Relaxed structures: Zr3PtS4Te4

One point defect at a time was put into Zr3PtS4Te4: S vacancy (site 3 of 4); Pt-on-Zr antisite (site 1 of 3); Zr vacancy (site 2 of 3). The perfect cell has 24 atoms. Its lattice was held, and the atoms relaxed.

A neutral S vacancy (site 3 of 4) in Zr3PtS4Te4 (Pm), 24-atom cell, relaxed in r2SCAN+D3(BJ):
23
Lattice="-6.504 3.8173 0.0306 6.504 3.8173 -0.0306 0.0564 3.8173 -12.5615" pbc="T T T"
S 1.003 9.543 -11.271
Te 4.372 7.628 -10.866
Te -2.132 7.641 -10.836
S 2.312 3.814 -7.727
Te 5.407 5.726 -7.677
S 2.312 7.638 -7.727
Te -1.1 5.726 -7.639
Pt 3.125 5.726 -6.259
Pt -3.378 5.726 -6.22
Zr 0.557 3.816 -6.065
Zr 0.557 7.635 -6.065
Te -2.228 3.813 -4.787
Te -2.228 7.639 -4.787
S -5.282 5.726 -4.555
S 1.222 5.726 -4.586
Te -1.206 5.726 -1.971
Te -1.182 1.909 -1.942
S -4.372 3.824 -1.45
S 2.133 3.81 -1.481
Zr 3.097 1.909 -0.13
Zr 0.008 3.832 -0.142
Zr 3.061 5.726 -0.118
Zr 0.008 7.62 -0.142

A neutral S vacancy (site 3 of 4) in Zr3PtS4Te4 (Pm), 24-atom cell, relaxed in rVV10:
23
Lattice="-6.5784 3.8628 0.0246 6.5784 3.8628 -0.0246 0.0455 3.8628 -12.5498" pbc="T T T"
S 1.001 9.657 -11.205
Te -2.169 7.729 -10.782
Te 4.409 7.722 -10.806
S 2.306 3.861 -7.784
S 2.306 7.728 -7.784
Te -1.096 5.794 -7.685
Te 5.486 5.794 -7.72
Pt 3.149 5.794 -6.282
Pt -3.428 5.794 -6.247
Zr 0.575 3.862 -6.067
Zr 0.575 7.727 -6.067
Te -2.244 3.857 -4.775
Te -2.244 7.731 -4.775
S 1.211 5.794 -4.564
S -5.367 5.794 -4.539
Te -1.221 5.794 -1.973
Te -1.188 1.931 -1.939
S 2.154 3.85 -1.468
S -4.424 3.876 -1.443
Zr 3.14 1.931 -0.109
Zr 0.008 3.893 -0.115
Zr 3.083 5.794 -0.087
Zr 0.008 7.696 -0.115

A neutral Pt-on-Zr antisite (site 1 of 3) in Zr3PtS4Te4 (Pm), 24-atom cell, relaxed in r2SCAN+D3(BJ):
24
Lattice="-6.504 3.8173 0.0306 6.504 3.8173 -0.0306 0.0564 3.8173 -12.5615" pbc="T T T"
Zr 0.002 3.817 -12.413
Te -1.999 7.635 -11.156
S 0.935 5.776 -11.146
S 0.935 9.493 -11.146
Te 4.139 7.634 -10.822
S 2.397 3.817 -7.787
Te -1.033 5.737 -7.702
Te 5.471 5.714 -7.733
S 2.411 7.635 -7.722
Pt -3.294 5.728 -6.251
Pt 3.21 5.724 -6.282
Zr 0.622 3.817 -6.139
Zr 0.631 7.635 -6.082
Te -2.154 3.817 -4.807
Te -2.132 7.635 -4.811
S -5.223 5.742 -4.603
S 1.281 5.71 -4.634
Te -1.184 2.031 -1.73
S 2.125 3.817 -1.669
Te -1.184 5.603 -1.73
S -4.588 3.817 -1.408
Pt 0.099 3.817 -0.171
Zr 2.829 1.987 -0.132
Zr 2.829 5.647 -0.132

A neutral Pt-on-Zr antisite (site 1 of 3) in Zr3PtS4Te4 (Pm), 24-atom cell, relaxed in rVV10:
24
Lattice="-6.5784 3.8628 0.0246 6.5784 3.8628 -0.0246 0.0455 3.8628 -12.5498" pbc="T T T"
Zr -0.004 3.863 -12.388
S 0.933 5.815 -11.083
Te -2.059 7.726 -11.11
S 0.933 9.636 -11.083
Te 4.172 7.726 -10.781
S 2.407 3.863 -7.836
Te 5.553 5.779 -7.769
S 2.416 7.726 -7.76
Te -1.025 5.809 -7.744
Pt -3.332 5.795 -6.261
Pt 3.246 5.794 -6.286
Zr 0.652 3.863 -6.137
Zr 0.662 7.726 -6.066
Te -2.153 3.863 -4.77
Te -2.131 7.726 -4.775
S -5.296 5.814 -4.578
S 1.282 5.775 -4.603
Te -1.228 2.029 -1.761
Te -1.228 5.696 -1.761
S 2.159 3.863 -1.686
S -4.644 3.863 -1.424
Pt 0.097 3.863 -0.17
Zr 2.833 2.016 -0.12
Zr 2.833 5.709 -0.12

A neutral Zr vacancy (site 2 of 3) in Zr3PtS4Te4 (Pm), 24-atom cell, relaxed in r2SCAN+D3(BJ):
23
Lattice="-6.504 3.8173 0.0306 6.504 3.8173 -0.0306 0.0564 3.8173 -12.5615" pbc="T T T"
S 0.888 5.715 -11.229
S 0.888 9.554 -11.229
Te 4.218 7.635 -10.837
Te -2.328 7.635 -10.741
Te 5.319 5.665 -7.691
Te -1.185 5.787 -7.661
S 2.349 7.635 -7.658
S 1.986 3.817 -7.25
Pt -3.446 5.742 -6.261
Pt 3.058 5.71 -6.292
Zr 0.608 7.635 -5.974
Te -0.316 3.817 -5.822
Te -2.25 7.635 -4.732
S -5.158 5.703 -4.574
S 1.346 5.749 -4.604
Te -1.316 1.934 -1.918
Te -1.316 5.701 -1.918
S 1.98 3.817 -1.456
S -4.503 3.817 -1.438
Zr 2.95 1.909 -0.095
Zr 6.369 3.817 -0.107
Zr 2.95 5.726 -0.095
Zr -0.1 3.817 -0.017

A neutral Zr vacancy (site 2 of 3) in Zr3PtS4Te4 (Pm), 24-atom cell, relaxed in rVV10:
23
Lattice="-6.5784 3.8628 0.0246 6.5784 3.8628 -0.0246 0.0455 3.8628 -12.5498" pbc="T T T"
Zr -0.035 7.726 -12.545
S 0.892 5.783 -11.181
S 0.892 9.668 -11.181
Te 4.263 7.726 -10.789
Te -2.363 7.726 -10.69
Te 5.38 5.718 -7.732
Te -1.199 5.871 -7.708
S 2.329 7.726 -7.711
S 2.031 3.863 -7.302
Pt -3.499 5.802 -6.278
Pt 3.079 5.787 -6.302
Zr 0.618 7.726 -5.962
Te -0.42 3.863 -5.801
Te -2.282 7.726 -4.706
S 1.345 5.832 -4.57
S -5.234 5.757 -4.546
Te -1.317 1.96 -1.932
Te -1.317 5.766 -1.932
S 2.015 3.863 -1.46
S -4.539 3.863 -1.446
Zr 2.986 1.933 -0.085
Zr 6.458 3.863 -0.082
Zr 2.986 5.793 -0.085
